Trigonal PbGeCS from first principles

This crystal was built from PbSnCSe (P3m1; itself made from GaN by substitution) by replacing Sn by Ge, then replacing Se by S.

Method
Structure relaxed by rev-vdW-DF2 in the program VASP. Relaxed separately: LDA (GPAW).

Computing times, on virtual CPUs of a shared server
Method | k-points | One run
rev-vdW-DF2 (VASP) | 13×13×4 | not given
LDA (GPAW) | 13×13×4 | 62 s on 2 CPUs
r2SCAN+rVV10 (VASP) | 13×13×4 | not given
One run is the wall time to compute the 4-atom cell from scratch, at fixed geometry with those k-points, plus any analysis of its bands, orbitals and charges, which differs between methods.

A machine-learned potential finds that this structure, once disturbed, distorts and gains at least 96 meV per atom. The density of states is a broadened average over interpolated bands, and can be 20% or more from the value at the Fermi level itself. The formation energy's elemental references include diamond-cubic C and the S8 molecule. The Fermi velocity is from interpolated bands, which at times puts it 10 to 20% too low.

Structure
The crystal is trigonal (P3m1). Its primitive cell in JSON:
{"lattice_angstrom": [[3.2425, 0.0, 0.0], [-1.6212, 2.8081, 0.0], [0.0, 0.0, 8.3457]], "species": ["C", "S", "Ge", "Pb"], "fractional": [[0.0, 0.0, 0.9056], [0.6667, 0.3333, 0.2528], [0.6667, 0.3333, 0.9767], [0.0, 0.0, 0.6149]]}

Stability
In rev-vdW-DF2 it is unstable against its elements.

Properties
Property | Method and value
Formation energy (eV/atom) | rev-vdW-DF2 gives 0.404
Volume per atom (Å³) | rev-vdW-DF2 gives 19.00, LDA gives 18.04
Density of states at E_F (states/eV per atom) | rev-vdW-DF2 gives 0.50, LDA gives 0.47
Mean Fermi velocity (10⁵ m/s) | rev-vdW-DF2 gives 5.3, LDA gives 5.6

It has no band gap in rev-vdW-DF2, and the states at the Fermi level are mainly S p.